Relaxed structures: VCo5Al2

In VCo5Al2, every V atom was replaced by Zr or Mo. Each began in the structure of VCo5Al2, and the atoms and the lattice relaxed within its symmetry.

VCo5Al2 (R-3m), spin-polarized, relaxed in r2SCAN (doubtful):
{"group": "R-3m", "cell": {"a": 4.027, "c": 19.665}, "sites": [["Al", "6c", 0, 0, 0.25], ["Co", "3b", 0, 0, 0.5], ["Co", "6c", 0, 0, 0.1252], ["Co", "6c", 0, 0, 0.3756], ["V", "3a", 0, 0, 0]]}

VCo5Al2 (R-3m), spin-polarized, relaxed in PBEsol (doubtful):
{"group": "R-3m", "cell": {"a": 3.985, "c": 19.524}, "sites": [["Al", "6c", 0, 0, 0.2477], ["Co", "3b", 0, 0, 0.5], ["Co", "6c", 0, 0, 0.1236], ["Co", "6c", 0, 0, 0.3733], ["V", "3a", 0, 0, 0]]}

VCo5Al2 (R-3m), spin-polarized, relaxed in HISS (doubtful):
{"group": "R-3m", "cell": {"a": 4.239, "c": 20.737}, "sites": [["Al", "6c", 0, 0, 0.2522], ["Co", "3b", 0, 0, 0.5], ["Co", "6c", 0, 0, 0.1262], ["Co", "6c", 0, 0, 0.3732], ["V", "3a", 0, 0, 0]]}

ZrCo5Al2 (R-3m), spin-polarized, relaxed in PBEsol (doubtful):
{"group": "R-3m", "cell": {"a": 4.086, "c": 20.32}, "sites": [["Al", "6c", 0, 0, 0.2451], ["Co", "3b", 0, 0, 0.5], ["Co", "6c", 0, 0, 0.1275], ["Co", "6c", 0, 0, 0.3809], ["Zr", "3a", 0, 0, 0]]}

ZrCo5Al2 (R-3m), spin-polarized, relaxed in HISS (doubtful: the run may have ended in a false, metastable or unconverged electronic or spin state):
{"group": "R-3m", "cell": {"a": 4.36, "c": 20.911}, "sites": [["Al", "6c", 0, 0, 0.2554], ["Co", "3b", 0, 0, 0.5], ["Co", "6c", 0, 0, 0.1299], ["Co", "6c", 0, 0, 0.38], ["Zr", "3a", 0, 0, 0]]}

MoCo5Al2 (R-3m), spin-polarized, relaxed in PBEsol (doubtful):
{"group": "R-3m", "cell": {"a": 4.043, "c": 19.77}, "sites": [["Al", "6c", 0, 0, 0.2473], ["Co", "3b", 0, 0, 0.5], ["Co", "6c", 0, 0, 0.1254], ["Co", "6c", 0, 0, 0.3758], ["Mo", "3a", 0, 0, 0]]}

MoCo5Al2 (R-3m), spin-polarized, relaxed in HISS (doubtful: the run may have ended in a false, metastable or unconverged electronic or spin state):
{"group": "R-3m", "cell": {"a": 4.202, "c": 20.815}, "sites": [["Al", "6c", 0, 0, 0.2546], ["Co", "3b", 0, 0, 0.5], ["Co", "6c", 0, 0, 0.1253], ["Co", "6c", 0, 0, 0.3749], ["Mo", "3a", 0, 0, 0]]}

ZrCo5Al2 (R-3m), held on the lattice of VCo5Al2, spin-polarized, relaxed in r2SCAN (doubtful):
{"group": "R-3m", "cell": {"a": 4.027, "c": 19.665}, "sites": [["Al", "6c", 0, 0, 0.2471], ["Co", "3b", 0, 0, 0.5], ["Co", "6c", 0, 0, 0.1284], ["Co", "6c", 0, 0, 0.3808], ["Zr", "3a", 0, 0, 0]]}

ZrCo5Al2 (R-3m), held on the lattice of VCo5Al2, spin-polarized, relaxed in PBEsol (doubtful):
{"group": "R-3m", "cell": {"a": 3.985, "c": 19.524}, "sites": [["Al", "6c", 0, 0, 0.2452], ["Co", "3b", 0, 0, 0.5], ["Co", "6c", 0, 0, 0.1272], ["Co", "6c", 0, 0, 0.3799], ["Zr", "3a", 0, 0, 0]]}
